Hexagonal SrHOBr from first principles

This crystal was built from SrHOCl (P63mc) by replacing Cl by Br.

Method
r2SCAN: meta-GGA DFT (our DFT code), gave the structure
HSE06: hybrid DFT (VASP), at the r2SCAN geometry
PBEsol: plane-wave DFT (our DFT code), relaxed for itself
RPA@r2SCAN: random-phase approximation (VASP), at the r2SCAN geometry

Computing times, on virtual CPUs of a shared AMD EPYC server
Method | k-points | One run
r2SCAN (our DFT code) | 7×7×3 | 28 s on 1 CPU
PBEsol (our DFT code) | 7×7×3 | 20 s on 1 CPU
r2SCAN+D3(BJ) (our DFT code) | 7×7×3 | 48 s on 1 CPU
SCAN+rVV10 (VASP) | 7×7×3 | not given
HSE06 (VASP) | 4×4×2 | not given
DD-r2SCANH (VASP) | 4×4×2 | not given
RPA@r2SCAN (VASP) | n/a | not given
HSE06+BSE (VASP) | 7×7×3 | not given
One run is the wall time to compute the 8-atom cell from scratch, at fixed geometry with those k-points, plus any analysis of its bands, orbitals and charges, which differs between methods. One run of DD-r2SCANH (VASP) leaves out the run for its permittivity. The time of a method with +BSE in its name includes its semilocal bands and screening, but not the run whose gap it borrows. The RPA's time for a cell covers about twenty starts of its program, on the primitive cell and several k-meshes, which count as one run.

The formation energy's elemental references include the Br2 molecule. The RPA's numerical error is about 5 meV per atom in a crystal with a clear gap and 15 in one without, or at times three times that, so it doesn't resolve smaller differences.

Structure
The crystal is hexagonal (P63mc). Its primitive cell in extended XYZ format, in Å:
8
Lattice="4.1935 0 0 -2.0967 3.6317 0 0 0 10.5879" pbc="T T T"
H 0 0 1.666
H 0 0 6.96
O 0 0 0.7
O 0 0 5.994
Br 0 2.421 3.31
Br 2.097 1.211 8.604
Sr 0 2.421 0.069
Sr 2.097 1.211 5.363

Sr has 4 Br at 3.17 to 3.24 and 3 O at 2.50 Å; H has 3 Br at 2.93 and 1 O at 0.97 Å.

Stability
At 0 K, r2SCAN finds no imaginary vibration at the zone centre.

Properties
Property | Method and value
Band gap (eV) | r2SCAN gives 5.12, HSE06 gives 5.78, PBEsol gives 4.39
Formation energy (eV/atom) | r2SCAN gives −2.250, PBEsol gives −2.111, RPA@r2SCAN gives −2.250
Volume per atom (Å³) | r2SCAN gives 20.16, PBEsol gives 19.50
Mean static permittivity | r2SCAN gives 6.4, PBEsol gives 7.0
Bulk modulus (GPa) | PBEsol gives 37
Harmonic-mean electron mass (m_e) | r2SCAN gives 0.363, PBEsol gives 0.340

In r2SCAN the gap is direct; the valence edge is mainly Br p. The hybrid DD-r2SCANH in the program VASP disagrees on the band gap, giving 7.51 eV. Excitons were added by the Bethe-Salpeter equation (HSE06+BSE, in VASP), on PBEsol bands moved rigidly to the gap of HSE06. The equation's k-mesh and limited bands can put its refractive index 5% off, or 10% near the absorption edge. HSE06's gap is often 1 to 3 eV too narrow in a wide-gap crystal, and about 1 eV in a thin film, which puts the excitons too low by as much, and an index up to 15% too high. In HSE06+BSE, the mean refractive index at 589 nm is 1.87.